Crystal record: Cs2Cd2Sb2SeS5 (Cm)

This crystal was derived from CsHgSbSe3 (Cmc21) by replacing 83.3% of the Se by S in an ordered pattern, then replacing Hg by Cd.

VASP relaxed the cell in LDA, with PBE PAW potentials (S, Se, Cd, Sb, Cs_sv), a 450 eV cutoff, Gaussian smearing of 0.02 eV. That geometry also served for the hybrid HSE06@PBE (GPAW). A copy was also relaxed with the machine-learned potential PET-MAD-S 1.6.

Computing times, on virtual CPUs of a shared server
Method | k-points | One run
LDA (VASP) | 6×6×2 | not given
HSE06@PBE (GPAW) | 4×4×1 | 6.3 min on 4 CPUs
PET-MAD-S 1.6 | n/a | under 1 s on 1 CPU
One run is the wall time to compute the 12-atom cell from scratch, at fixed geometry with those k-points, plus any analysis of its bands, orbitals and charges, which differs between methods.

A machine-learned potential finds that this structure, once disturbed, distorts and gains at least 25 meV per atom. The formation energy's elemental references include the S8 molecule.

Property | LDA | HSE06@PBE | PET-MAD-S 1.6
Band gap (eV) | 1.08 | 1.84 | n/a
Formation energy (eV/atom) | −0.722 | n/a | −0.799
Volume per atom (Å³) | 27.91 | n/a | 31.52
Harmonic-mean electron mass (m_e) | 0.292 | n/a | n/a

In LDA the gap is indirect; the valence edge is mainly S p and Sb s.

At 0 K, PET-MAD-S 1.6 finds it unstable, with imaginary vibration at the zone centre (down to 109i cm⁻¹).

The crystal is monoclinic (Cm). Its primitive cell in fractional coordinates:
a, b, c = 7.788, 7.788, 10.914 Å; α, β, γ = 91.36°, 88.64°, 149.59°
S 0.6178 0.3822 0.4483
S 0.3795 0.6205 0.559
S 0.6188 0.3812 0.0504
S 0.3794 0.6206 0.96
S 0.9403 0.0597 0.2277
Se 0.0651 0.9349 0.7264
Sb 0.9977 0.0023 0.0063
Sb 0 0 0.5019
Cs 0.2568 0.7432 0.2476
Cs 0.7483 0.2517 0.7617
Cd 0.54 0.46 0.2532
Cd 0.4563 0.5437 0.7579